Crystal record: Cs2SiBrI5 (I4mm)

This crystal was built from Cs2SnBrI5 (I4mm; itself made from Cs2SnI6 by substitution) by replacing Sn by Si.

How was it computed?
Our DFT code relaxed the cell in r2SCAN, with our DFT code's soft PAW datasets, plane waves to 500 eV, Gaussian smearing of 0.1 eV. A copy was also relaxed with PBEsol (our DFT code) and the machine-learned potential PET-OMAD-S.

Computing times, on virtual CPUs of a shared Intel Xeon (Granite Rapids) server
Method | k-points | One run
r2SCAN (our DFT code) | 6×6×6 | 5.1 min on 4 CPUs
r2SCAN (VASP) | 6×6×6 | not given
PBEsol (our DFT code) | 6×6×6 | 4 min on 1 CPU
PET-OMAD-S | n/a | under 1 s on 1 CPU
One run is the wall time to compute the 9-atom cell from scratch, at fixed geometry with those k-points, plus any analysis of its bands, orbitals and charges, which differs between methods.

Spin-orbit coupling is left out of the properties listed below, though the crystal holds I. The formation energy's elemental references include the Br2 molecule and the I2 molecule.

What does the calculation predict?
Property | r2SCAN | PBEsol | PET-OMAD-S
Band gap (eV) | 0.63 | 0.16 | n/a
Formation energy (eV/atom) | −1.178 | −1.109 | −1.055
Volume per atom (Å³) | 42.15 | 39.30 | 38.96
Bulk modulus (GPa) | n/a | n/a | 11
Harmonic-mean electron mass (m_e) | 0.354 | n/a | n/a

In r2SCAN the gap is direct; the valence edge is mainly I p; the conduction edge is mainly I p and Si s.

What is known of its stability?
At 0 K, PET-OMAD-S finds no imaginary vibration in a supercell of 72 atoms.

Where are the atoms?
The crystal is tetragonal (I4mm). Its primitive cell in POSCAR format:
Cs2SiBrI5
1.0
4.0706 4.0706 -5.724
-4.0706 -4.0706 -5.724
-4.0706 4.0706 5.724
Br Si I Cs
1 1 5 2
Direct
0.7851 0.7851 0
0.996 0.996 0
0.7633 0.2315 0
0.2315 0.2315 0.4683
0.7633 0.7633 0.5317
0.2315 0.7633 0
0.2321 0.2321 0
0.2486 0.7486 0.5
0.7486 0.2486 0.5